Relaxed structures: AlP

Films of AlP with (110) faces were cut to different thicknesses. Each has the bulk's composition, and bare surfaces. The in-plane lattice was held at the bulk's, and all atoms relaxed.

The (110) surface of AlP (F-43m), 15.5 Å film, relaxed in PBEsol (Quantum ESPRESSO):
16
Lattice="5.4675 0 0 0 3.8661 0 0 0 26.5317" pbc="T T F"
P 4.178 0 6.311
Al 3.074 1.933 6.965
Al 5.381 0 8.342
P 1.282 1.933 8.455
P 4.051 0 10.335
Al 2.671 1.933 10.394
Al 5.4 0 12.279
P 1.3 1.933 12.317
P 4.034 0 14.215
Al 2.667 1.933 14.253
Al 5.404 0 16.138
P 1.317 1.933 16.197
P 4.016 0 18.077
Al 2.647 1.933 18.19
Al 0.34 0 19.567
P 1.444 1.933 20.22
